Crystal record: V2Pt (Fmmm)

This crystal was derived from V2Ni (Fmmm) by replacing Ni by Pt.

Method
r2SCAN: meta-GGA DFT (our DFT code), gave the structure
HSE06: hybrid DFT (our DFT code), relaxed for itself
PBEsol: plane-wave DFT (our DFT code), relaxed for itself
PET-OMat-S: machine-learned potential, relaxed for itself

Computing times, on virtual CPUs of a shared AMD EPYC server
Method | k-points | One run
r2SCAN (our DFT code) | 15×15×15 | 65 s on 1 CPU
r2SCAN (VASP) | 15×15×15 | not given
PBEsol (our DFT code) | 15×15×15 | 42 s on 1 CPU
MS1 (VASP) | 15×15×15 | not given
r2SCAN+rVV10 (our DFT code) | 15×15×15 | 35 s on 1 CPU
HSE06 (our DFT code) | 12×12×12 | 30 s on 6 CPUs
HISS (our DFT code) | 12×12×12 | 36 s on 6 CPUs
PET-OMat-S | n/a | under 1 s on 1 CPU
One run is the wall time to compute the 3-atom cell from scratch, at fixed geometry with those k-points, plus any analysis of its bands, orbitals and charges, which differs between methods.

The Fermi velocity is from interpolated bands, which at times puts it 10 to 20% too low. HSE06 tends to make a metal's bands too wide and its moments too large, so a GGA is often nearer to measurement. The density of states is a broadened average over interpolated bands, and can be 20% or more from the value at the Fermi level itself.

Properties
Property | Method and value
Formation energy (eV/atom) | r2SCAN gives −0.385, HSE06 gives −0.420, PBEsol gives −0.348, PET-OMat-S gives −0.348
Volume per atom (Å³) | r2SCAN gives 13.95, HSE06 gives 13.75, PBEsol gives 13.71, PET-OMat-S gives 14.18
Bulk modulus (GPa) | PBEsol gives 244
Density of states at E_F (states/eV per atom) | r2SCAN gives 1.12, HSE06 gives 0.82, PBEsol gives 1.18
Highest phonon at Γ (cm⁻¹) | r2SCAN gives 303, PBEsol gives 299, PET-OMat-S gives 309
Mean Fermi velocity (10⁵ m/s) | r2SCAN gives 3.0, HSE06 gives 4.2, PBEsol gives 2.8

It has no band gap in r2SCAN, and the states at the Fermi level are mainly V d. It has none in HSE06 or HISS either.

Stability
At 0 K, r2SCAN finds no imaginary vibration at the zone centre, though HSE06 finds it unstable against strain.

Structure
The crystal is orthorhombic (Fmmm). Its primitive cell in POSCAR format:
V2Pt
1.0
0.4832 -1.7614 1.9294
-0.4832 1.7614 1.9294
-5.2435 -3.3323 0
V Pt
2 1
Direct
0.6661 0.3339 0.6679
0.3339 0.6661 0.3321
0 0 0